Relaxed structures: AuCu3

Films of AuCu3 with (111) faces were cut to different thicknesses. Each has the bulk's composition, and bare surfaces. The in-plane lattice was held at the bulk's, and all atoms relaxed.

The (111) surface of AuCu3 (Pm-3m), 10.7 Å film, relaxed in PBEsol:
20
Lattice="5.2495 0 0 -2.6247 4.5462 0 0 0 21.5724" pbc="T T F"
Au 2.625 1.515 6.469
Cu 0 1.472 6.552
Cu -1.35 3.81 6.552
Cu 1.35 3.81 6.552
Cu 1.315 0.759 8.646
Cu 3.934 0.759 8.646
Cu 2.625 3.028 8.646
Au 0 3.031 8.657
Au 0 0 10.786
Cu 2.625 0 10.786
Cu -1.312 2.273 10.786
Cu 1.312 2.273 10.786
Cu 0 1.518 12.926
Au 2.625 1.515 12.915
Cu -1.31 3.787 12.926
Cu 1.31 3.787 12.926
Cu 1.274 0.736 15.02
Cu 3.975 0.736 15.02
Cu 2.625 3.075 15.02
Au 0 3.031 15.104

The (111) surface of AuCu3 (Pm-3m), 12.9 Å film, relaxed in PBEsol:
24
Lattice="5.2495 0 0 -2.6247 4.5462 0 0 0 23.7155" pbc="T T F"
Au 2.625 1.515 6.465
Cu 0 1.47 6.55
Cu -1.352 3.811 6.55
Cu 1.352 3.811 6.55
Cu 1.317 0.76 8.646
Cu 3.933 0.76 8.646
Cu 2.625 3.026 8.646
Au 0 3.031 8.66
Au 0 0 10.786
Cu 2.625 0.004 10.79
Cu 1.316 2.271 10.79
Cu 3.934 2.271 10.79
Cu 0 1.511 12.925
Au 2.625 1.515 12.93
Cu -1.316 3.79 12.925
Cu 1.316 3.79 12.925
Cu 1.308 0.755 15.07
Cu 3.941 0.755 15.07
Au 0 3.031 15.055
Cu 2.625 3.036 15.07
Cu 2.625 0.045 17.165
Cu 1.352 2.25 17.165
Cu 3.898 2.25 17.165
Au 0 0 17.251
